Relaxed structures: InNbO4

In InNbO4, one Nb atom in 4 was replaced by Re, Ir or Bi. All runs used one cell of 24 atoms, in which the atoms and the lattice relaxed.

Re substituting for Nb in InNbO4 (P2/c), 1 in 4, spin-polarized, relaxed in HSE06:
24
Lattice="-4.7031 0 -5.1423 4.9633 0 -5.1965 4.8332 -5.7594 -0.0271" pbc="T T T"
Nb 2.602 -3.871 -9.052
In 0.228 -1.009 -9.047
O 3.881 -5.024 -8.311
O 3.648 -2.282 -8.07
O 1.558 -3.489 -7.446
O 1.353 -0.679 -7.246
In 4.988 -4.737 -6.502
Nb 2.579 -1.855 -6.475
O -1.002 -0.768 -5.711
O 3.805 -0.679 -5.705
O -1.275 -3.462 -5.509
O 3.6 -3.489 -5.505
O 1.511 -2.282 -4.881
O 6.344 -2.244 -4.852
O 6.09 -5.064 -4.684
O 1.277 -5.024 -4.64
Nb 2.556 -3.871 -3.899
In 0.098 -1.064 -3.877
O 3.772 -5.064 -3.124
O 3.518 -2.244 -2.956
O 1.47 -3.462 -2.246
O 1.198 -0.768 -2.043
In 4.874 -4.737 -1.306
Re 2.449 -1.946 -1.306

Re substituting for Nb in InNbO4 (P2/c), 1 in 4, spin-polarized, relaxed in PBEsol:
24
Lattice="-4.7194 0 -5.1449 4.9701 0 -5.1896 4.8448 -5.7694 -0.0224" pbc="T T T"
Nb 2.609 -3.886 -9.045
In 0.219 -1.018 -9.043
O 3.88 -5.054 -8.301
O 3.646 -2.296 -8.07
O 1.547 -3.478 -7.445
O 1.346 -0.668 -7.241
In 4.993 -4.74 -6.492
Nb 2.579 -1.859 -6.47
O -1.017 -0.758 -5.711
O 3.812 -0.668 -5.7
O -1.27 -3.451 -5.499
O 3.611 -3.478 -5.495
O 1.512 -2.296 -4.871
O 6.35 -2.257 -4.872
O 6.098 -5.081 -4.678
O 1.279 -5.054 -4.64
Nb 2.549 -3.886 -3.895
In 0.094 -1.07 -3.875
O 3.78 -5.081 -3.118
O 3.527 -2.257 -2.924
O 1.458 -3.451 -2.252
O 1.205 -0.758 -2.039
In 4.884 -4.74 -1.304
Re 2.454 -1.948 -1.303

Re substituting for Nb in InNbO4 (P2/c), 1 in 4, spin-polarized, relaxed in r2SCAN:
24
Lattice="-4.7193 0 -5.1583 4.9725 0 -5.2054 4.8459 -5.7689 -0.0236" pbc="T T T"
Nb 2.605 -3.887 -9.073
In 0.222 -1.013 -9.068
O 3.885 -5.049 -8.323
O 3.657 -2.292 -8.086
O 1.548 -3.487 -7.467
O 1.35 -0.667 -7.267
In 4.994 -4.743 -6.513
Nb 2.581 -1.851 -6.489
O -1.012 -0.755 -5.722
O 3.812 -0.667 -5.711
O -1.273 -3.461 -5.518
O 3.614 -3.487 -5.511
O 1.505 -2.292 -4.892
O 6.352 -2.25 -4.869
O 6.101 -5.085 -4.696
O 1.278 -5.049 -4.655
Nb 2.557 -3.887 -3.906
In 0.095 -1.069 -3.886
O 3.781 -5.085 -3.123
O 3.529 -2.25 -2.95
O 1.463 -3.461 -2.254
O 1.202 -0.755 -2.05
In 4.887 -4.743 -1.307
Re 2.455 -1.944 -1.307

Re substituting for Nb in InNbO4 (P2/c), 1 in 4, spin-polarized, relaxed in r2SCAN+D3(BJ)-ATM:
24
Lattice="-4.7127 0 -5.1503 4.9653 0 -5.1972 4.839 -5.7566 -0.0234" pbc="T T T"
Nb 2.602 -3.881 -9.059
In 0.221 -1.013 -9.054
O 3.878 -5.042 -8.309
O 3.655 -2.29 -8.072
O 1.543 -3.476 -7.456
O 1.349 -0.661 -7.258
In 4.987 -4.73 -6.502
Nb 2.577 -1.846 -6.479
O -1.01 -0.749 -5.712
O 3.806 -0.661 -5.7
O -1.269 -3.452 -5.509
O 3.612 -3.476 -5.501
O 1.5 -2.29 -4.886
O 6.341 -2.247 -4.862
O 6.093 -5.078 -4.69
O 1.277 -5.042 -4.649
Nb 2.553 -3.881 -3.899
In 0.095 -1.069 -3.88
O 3.775 -5.078 -3.117
O 3.526 -2.247 -2.945
O 1.458 -3.452 -2.252
O 1.2 -0.749 -2.049
In 4.88 -4.73 -1.305
Re 2.451 -1.938 -1.305

Ir substituting for Nb in InNbO4 (P2/c), 1 in 4, spin-polarized, relaxed in HSE06:
24
Lattice="-4.6945 0 -5.1245 4.9486 0 -5.1729 4.8215 -5.7725 -0.0242" pbc="T T T"
Nb 2.605 -3.895 -9.018
In 0.222 -1.023 -9.01
O 3.873 -5.05 -8.285
O 3.63 -2.295 -8.031
O 1.551 -3.477 -7.431
O 1.329 -0.68 -7.214
In 4.946 -4.751 -6.461
Nb 2.57 -1.852 -6.448
O -1.061 -0.713 -5.65
O 3.81 -0.68 -5.682
O 3.588 -3.477 -5.465
O -1.23 -3.448 -5.467
O 1.51 -2.295 -4.865
O 6.323 -2.271 -4.858
O 6.08 -5.078 -4.673
O 1.266 -5.05 -4.611
Nb 2.534 -3.895 -3.878
In 0.095 -1.09 -3.862
O 3.754 -5.078 -3.098
O 3.511 -2.271 -2.913
O 1.421 -3.448 -2.256
O 1.251 -0.713 -2.073
In 4.888 -4.751 -1.31
Ir 2.443 -1.991 -1.299

Ir substituting for Nb in InNbO4 (P2/c), 1 in 4, spin-polarized, relaxed in PBEsol:
24
Lattice="-4.6987 0 -5.143 4.9467 0 -5.1859 4.8227 -5.7754 -0.0214" pbc="T T T"
Nb 2.594 -3.895 -9.041
In 0.217 -1.019 -9.038
O 3.87 -5.06 -8.306
O 3.634 -2.31 -8.05
O 1.536 -3.469 -7.452
O 1.327 -0.668 -7.236
In 4.944 -4.758 -6.48
Nb 2.566 -1.855 -6.466
O -1.069 -0.706 -5.657
O 3.805 -0.668 -5.697
O 3.597 -3.469 -5.481
O -1.236 -3.444 -5.49
O 1.499 -2.31 -4.883
O 6.326 -2.273 -4.856
O 6.073 -5.091 -4.686
O 1.263 -5.06 -4.627
Nb 2.539 -3.895 -3.892
In 0.093 -1.089 -3.873
O 3.759 -5.091 -3.104
O 3.506 -2.273 -2.933
O 1.422 -3.444 -2.256
O 1.256 -0.706 -2.09
In 4.887 -4.758 -1.31
Ir 2.442 -1.996 -1.302

Ir substituting for Nb in InNbO4 (P2/c), 1 in 4, spin-polarized, relaxed in r2SCAN:
24
Lattice="-4.7132 0 -5.1416 4.961 0 -5.1835 4.8371 -5.7798 -0.021" pbc="T T T"
Nb 2.609 -3.91 -9.04
In 0.217 -1.026 -9.034
O 3.881 -5.071 -8.299
O 3.642 -2.305 -8.047
O 1.541 -3.473 -7.454
O 1.328 -0.666 -7.238
In 4.957 -4.754 -6.474
Nb 2.573 -1.845 -6.464
O -1.066 -0.698 -5.66
O 3.819 -0.666 -5.689
O 3.606 -3.473 -5.474
O -1.23 -3.45 -5.478
O 1.505 -2.305 -4.88
O 6.334 -2.277 -4.87
O 6.095 -5.098 -4.686
O 1.266 -5.071 -4.629
Nb 2.538 -3.91 -3.888
In 0.093 -1.094 -3.872
O 3.765 -5.098 -3.099
O 3.526 -2.277 -2.916
O 1.416 -3.45 -2.266
O 1.252 -0.698 -2.084
In 4.903 -4.754 -1.312
Ir 2.45 -1.988 -1.301

Ir substituting for Nb in InNbO4 (P2/c), 1 in 4, spin-polarized, relaxed in r2SCAN+D3(BJ)-ATM:
24
Lattice="-4.7068 0 -5.1329 4.9538 0 -5.1743 4.8303 -5.7663 -0.0207" pbc="T T T"
Nb 2.605 -3.903 -9.024
In 0.216 -1.026 -9.019
O 3.874 -5.064 -8.282
O 3.638 -2.303 -8.032
O 1.535 -3.461 -7.443
O 1.327 -0.66 -7.227
In 4.95 -4.741 -6.463
Nb 2.57 -1.839 -6.452
O 3.812 -0.66 -5.678
O -1.066 -0.692 -5.648
O 3.604 -3.461 -5.462
O -1.226 -3.44 -5.466
O 1.501 -2.303 -4.873
O 6.322 -2.273 -4.863
O 6.087 -5.091 -4.679
O 1.265 -5.064 -4.622
Nb 2.534 -3.903 -3.881
In 0.093 -1.094 -3.865
O 3.759 -5.091 -3.092
O 3.523 -2.273 -2.909
O 1.411 -3.44 -2.264
O 1.251 -0.692 -2.082
In 4.896 -4.741 -1.309
Ir 2.446 -1.982 -1.299

Bi substituting for Nb in InNbO4 (P2/c), 1 in 4, relaxed in HSE06:
24
Lattice="-4.7642 0 -5.1872 4.9722 0 -5.1907 4.8682 -5.8195 -0.0017" pbc="T T T"
In 0.182 -1.017 -9.081
Nb 2.58 -3.967 -9.005
O 3.871 -5.119 -8.287
O 3.617 -2.315 -8.081
O 1.534 -3.517 -7.445
O 1.328 -0.7 -7.272
In 5.021 -4.783 -6.484
Nb 2.564 -1.858 -6.487
O 3.801 -0.7 -5.702
O -1.009 -0.613 -5.633
O -1.265 -3.517 -5.459
O 3.595 -3.517 -5.529
O 1.511 -2.315 -4.893
O 6.319 -2.331 -4.793
O 1.257 -5.119 -4.687
O 6.149 -5.1 -4.678
Nb 2.548 -3.967 -3.969
In 0.078 -1.1 -3.892
O 3.743 -5.1 -3.109
O 3.574 -2.331 -2.994
O 1.421 -3.517 -2.324
O 1.165 -0.613 -2.151
In 4.871 -4.783 -1.303
Bi 2.46 -1.934 -1.298

Bi substituting for Nb in InNbO4 (P2/c), 1 in 4, relaxed in PBEsol:
24
Lattice="-4.7807 0 -5.1966 4.9814 0 -5.1926 4.881 -5.8205 0.002" pbc="T T T"
In 0.176 -1.017 -9.091
Nb 2.574 -3.976 -9.005
O 3.876 -5.135 -8.287
O 3.619 -2.327 -8.088
O 1.524 -3.503 -7.446
O 1.323 -0.687 -7.28
In 5.037 -4.776 -6.49
Nb 2.566 -1.855 -6.492
O 3.809 -0.687 -5.704
O -1.027 -0.576 -5.618
O 3.608 -3.503 -5.539
O -1.262 -3.511 -5.444
O 1.513 -2.327 -4.897
O 6.313 -2.358 -4.785
O 1.256 -5.135 -4.698
O 6.159 -5.12 -4.684
Nb 2.558 -3.976 -3.98
In 0.075 -1.112 -3.896
O 3.753 -5.12 -3.104
O 3.6 -2.358 -3.003
O 1.413 -3.511 -2.348
O 1.178 -0.576 -2.174
In 4.876 -4.776 -1.298
Bi 2.466 -1.924 -1.298

Bi substituting for Nb in InNbO4 (P2/c), 1 in 4, relaxed in r2SCAN:
24
Lattice="-4.7849 0 -5.2048 4.9861 0 -5.2012 4.8855 -5.8229 0.0018" pbc="T T T"
In 0.176 -1.018 -9.105
Nb 2.578 -3.98 -9.025
O 3.879 -5.136 -8.3
O 3.628 -2.321 -8.098
O 1.525 -3.511 -7.464
O 1.325 -0.685 -7.296
In 5.036 -4.78 -6.5
Nb 2.568 -1.848 -6.503
O 3.812 -0.685 -5.71
O -1.022 -0.592 -5.637
O -1.266 -3.517 -5.465
O 3.612 -3.511 -5.542
O 1.509 -2.321 -4.907
O 6.323 -2.346 -4.799
O 1.258 -5.136 -4.706
O 6.165 -5.122 -4.693
Nb 2.559 -3.98 -3.981
In 0.075 -1.105 -3.902
O 3.757 -5.122 -3.108
O 3.599 -2.346 -3.001
O 1.417 -3.517 -2.34
O 1.173 -0.592 -2.168
In 4.886 -4.78 -1.301
Bi 2.468 -1.926 -1.3

Bi substituting for Nb in InNbO4 (P2/c), 1 in 4, relaxed in r2SCAN+D3(BJ)-ATM:
24
Lattice="-4.7791 0 -5.1952 4.9794 0 -5.191 4.8793 -5.8074 0.0021" pbc="T T T"
In 0.175 -1.018 -9.088
Nb 2.574 -3.973 -9.007
O 3.873 -5.126 -8.282
O 3.625 -2.318 -8.082
O 1.52 -3.498 -7.45
O 1.323 -0.678 -7.284
In 5.03 -4.763 -6.487
Nb 2.565 -1.84 -6.49
O 3.807 -0.678 -5.697
O -1.024 -0.585 -5.624
O -1.263 -3.503 -5.452
O 3.61 -3.498 -5.53
O 1.505 -2.318 -4.899
O 6.312 -2.345 -4.793
O 1.256 -5.126 -4.698
O 6.157 -5.114 -4.686
Nb 2.556 -3.973 -3.973
In 0.075 -1.105 -3.895
O 3.752 -5.114 -3.1
O 3.597 -2.345 -2.993
O 1.413 -3.503 -2.338
O 1.174 -0.585 -2.166
In 4.879 -4.763 -1.298
Bi 2.465 -1.917 -1.297
